Relaxed structures: Hf2ZrS3Se3

One point defect at a time was put into a sheet of Hf2ZrS3Se3: S vacancy (next to 2 Hf and 1 Zr); S vacancy (next to 1 Hf and 2 Zr); Zr-on-Hf antisite (next to 2 S and 4 Se). The perfect cell has 27 atoms. Its lattice was held, and the atoms relaxed.

A sheet of Hf2ZrS3Se3, relaxed in PBE (GPAW):
27
Lattice="-5.5818 9.6532 0 -5.5818 -9.6532 0 0 0 16.2252" pbc="T T F"
Se -7.442 -2.181 6.516
Se -3.721 -2.181 6.516
Se -9.303 1.107 6.496
Se -5.582 1.107 6.496
Se -1.861 1.107 6.496
Se -5.582 7.472 6.516
S -5.582 -5.366 6.738
S -7.442 4.287 6.738
S -3.721 4.287 6.738
Zr -5.582 -9.645 8.14
Hf -3.721 -6.434 8.138
Hf -5.582 -3.226 8.129
Zr -7.442 0.009 8.14
Zr -3.721 0.009 8.14
Hf -5.582 3.219 8.138
Hf -1.861 3.219 8.138
Hf -7.442 6.428 8.129
Hf -3.721 6.428 8.129
S -5.582 -7.514 9.546
S -9.303 -1.072 9.518
S -5.582 -1.072 9.518
S -1.861 -1.072 9.518
S -7.442 2.139 9.546
S -3.721 2.139 9.546
Se -7.442 -4.282 9.755
Se -3.721 -4.282 9.755
Se -5.582 5.371 9.755

A neutral S vacancy (next to 2 Hf and 1 Zr) in a sheet of Hf2ZrS3Se3, 27-atom cell, relaxed in PBE (GPAW):
26
Lattice="-5.5818 9.6532 0 -5.5818 -9.6532 0 0 0 16.2252" pbc="T T F"
Se -5.582 7.333 6.428
Se -7.45 -2.217 6.543
Se -3.713 -2.217 6.543
Se -9.345 1.145 6.537
Se -5.582 1.13 6.493
Se -1.819 1.145 6.537
S -7.308 4.367 6.672
S -3.855 4.367 6.672
S -5.582 -5.453 6.864
Zr -5.582 9.384 7.911
Hf -9.045 3.361 7.957
Hf -2.118 3.361 7.957
Zr -7.424 -0.007 8.119
Zr -3.74 -0.007 8.119
Hf -5.582 -3.202 8.161
Hf -5.582 3.18 8.236
Hf -9.315 -3.194 8.256
Hf -1.849 -3.194 8.256
S -9.355 -1.003 9.522
S -1.808 -1.003 9.522
S -5.582 -1.075 9.557
S -7.514 2.165 9.551
S -3.649 2.165 9.551
Se -7.448 -4.363 9.777
Se -3.716 -4.363 9.777
Se -5.582 5.359 9.848

A neutral S vacancy (next to 1 Hf and 2 Zr) in a sheet of Hf2ZrS3Se3, 27-atom cell, relaxed in PBE (GPAW):
26
Lattice="-5.5818 9.6532 0 -5.5818 -9.6532 0 0 0 16.2252" pbc="T T F"
Se -9.415 1.189 6.416
Se -1.749 1.189 6.416
Se -5.582 1.064 6.531
Se -5.582 7.49 6.534
Se -7.391 -2.157 6.57
Se -3.773 -2.157 6.57
S -5.582 -5.519 6.677
S -7.462 4.284 6.776
S -3.701 4.284 6.776
Zr -7.687 0.135 7.931
Zr -3.477 0.135 7.931
Hf -5.582 -3.511 7.956
Hf -5.582 3.218 8.147
Hf -7.427 6.436 8.147
Hf -3.736 6.436 8.147
Zr -5.582 -9.639 8.235
Hf -9.285 3.205 8.252
Hf -1.878 3.205 8.252
S -9.238 -1.054 9.535
S -1.925 -1.054 9.535
S -5.582 -7.505 9.646
S -7.422 2.065 9.551
S -3.742 2.065 9.551
Se -7.378 -4.224 9.764
Se -3.786 -4.224 9.764
Se -5.582 5.374 9.782

A neutral Zr-on-Hf antisite (next to 2 S and 4 Se) in a sheet of Hf2ZrS3Se3, 27-atom cell, relaxed in PBE (GPAW):
27
Lattice="-5.5818 9.6532 0 -5.5818 -9.6532 0 0 0 16.2252" pbc="T T F"
Se -7.453 -2.174 6.512
Se -3.71 -2.174 6.512
Se -9.305 1.106 6.496
Se -5.582 1.107 6.493
Se -1.859 1.106 6.496
Se -5.582 7.474 6.516
S -5.582 -5.38 6.734
S -7.443 4.288 6.736
S -3.721 4.288 6.736
Zr -5.582 -9.645 8.142
Hf -3.721 -6.435 8.137
Zr -5.582 -3.224 8.128
Zr -7.443 0.011 8.14
Zr -3.72 0.011 8.14
Hf -5.582 3.218 8.135
Hf -1.861 3.218 8.137
Hf -7.44 6.427 8.13
Hf -3.723 6.427 8.13
S -5.582 -7.514 9.548
S -9.302 -1.072 9.52
S -5.582 -1.056 9.522
S -1.861 -1.072 9.52
S -7.441 2.14 9.546
S -3.723 2.14 9.546
Se -7.453 -4.29 9.758
Se -3.71 -4.29 9.758
Se -5.582 5.369 9.755
